Hf3TiB8 (P6/mmm)

This crystal was built from TiB2 (P6/mmm) by replacing 75% of the Ti by Hf in an ordered pattern.

Method
VASP relaxed the cell in PBEsol, with PBE PAW potentials (B, Ti_sv, Hf_pv), a 520 eV cutoff, Gaussian smearing of 0.1 eV. A copy was also relaxed with the machine-learned potential PET-OMAD-S.

Computing times, on virtual CPUs of a shared Intel Xeon server
Method | k-points | One run
PBEsol (VASP) | 9×6×6 | not given
MS2 (GPAW) | 9×6×6 | 4.2 min on 2 CPUs
PET-OMAD-S | n/a | under 1 s on 1 CPU
One run is the wall time to compute the 12-atom cell from scratch, at fixed geometry with those k-points, plus any analysis of its bands, orbitals and charges, which differs between methods.

The thermal expansion is from quasi-harmonic theory to first order, for the perfect crystal. Against 85 measured crystals, PBEsol's mean coefficient was typically 8% off in insulators and 12% in metals, mostly too low, and one time in ten a quarter off or more. The phonons were computed in supercells, with k-meshes of their own and a smearing of 0.3 eV. The learned potential's expansion is only a rough guide: typically 10% off PBEsol's, and at times a third or more. A metal's electrons add a small part, which the learned potential leaves out. The heat capacity is that of harmonic phonons and any free electrons at the static lattice, with the work of expansion. Against 97 measured crystals, PBEsol's heat capacity was typically 1.5% off, and one time in ten 5% or more.

Structure
data_Hf3TiB8
_symmetry_space_group_name_H-M 'P6/mmm'
_symmetry_Int_Tables_number 191
_cell_length_a 6.201
_cell_length_b 6.201
_cell_length_c 3.399
_cell_angle_alpha 90
_cell_angle_beta 90
_cell_angle_gamma 120
loop_
_atom_site_label
_atom_site_fract_x
_atom_site_fract_y
_atom_site_fract_z
B1 0.1644 0.3288 0.5
B2 0.3333 0.6667 0.5
Hf1 0 0.5 0
Ti1 0 0 0

Properties
Method | Formation energy (eV/atom) | Volume per atom (Å³) | Mean linear thermal expansion coefficient at 300 K (10⁻⁶/K) | Heat capacity at constant pressure at 300 K (J/(K·mol of atoms))
PBEsol | −1.086 | 9.43 | 4.76 | 15.8
PET-OMAD-S | −1.052 | 9.44 | 6.00 | 16.4

It has no band gap in PBEsol, and the states at the Fermi level are mainly Hf d and Ti d.

Stability
At 0 K, PBEsol finds no imaginary vibration at the zone centre. Its PBEsol energy of mixing from TiB2 and HfB2 in the P6/mmm structure is +17 meV/atom.